Tetragonal PrGa2Al2 from first principles

PrGa2Al2 was derived from CeGa2Al2 (I4/mmm) by replacing Ce by Pr.

How was it computed?
PBE: plane-wave DFT (VASP), gave the structure
SevenNet-0: machine-learned potential, relaxed for itself

Computing times, on virtual CPUs of a shared server
Method | k-points | One run
PBE (VASP) | 9×9×9 | 16 min on 2 CPUs
SevenNet-0 | n/a | under 1 s on 1 CPU
One run is the wall time to compute the 5-atom cell from scratch, at fixed geometry with those k-points, plus any analysis of its bands, orbitals and charges, which differs between methods.

The density of states is a broadened average over interpolated bands, and can be 20% or more from the value at the Fermi level itself. PBE: Without U the 4f levels lie too near the Fermi level. Bulk PrGa2Al2 was computed with parallel spins. At its relaxed geometry under PBE, one antiparallel start ends about 70 meV per magnetic atom higher, and no other order was tried.

Where are the atoms?
The crystal is tetragonal, I4/mmm (No. 139), with a = 4.231 Å, c = 11.199 Å. Its sites are Al 4d (0, 1/2, 1/4); Ga 4e (0, 0, 0.3874); Pr 2a (0, 0, 0).

What is known of its stability?
At 0 K, SevenNet-0 finds a vibration that is very soft or unstable.

What does the calculation predict?
Method | Formation energy (eV/atom) | Spin moment per atom (μB) | Volume per atom (Å³) | Density of states at E_F (states/eV per atom)
PBE | −0.493 | 0.48 | 20.05 | 1.10
SevenNet-0 | −0.465 | n/a | 20.30 | n/a

It has no band gap in PBE, and the states at the Fermi level are mainly Pr f.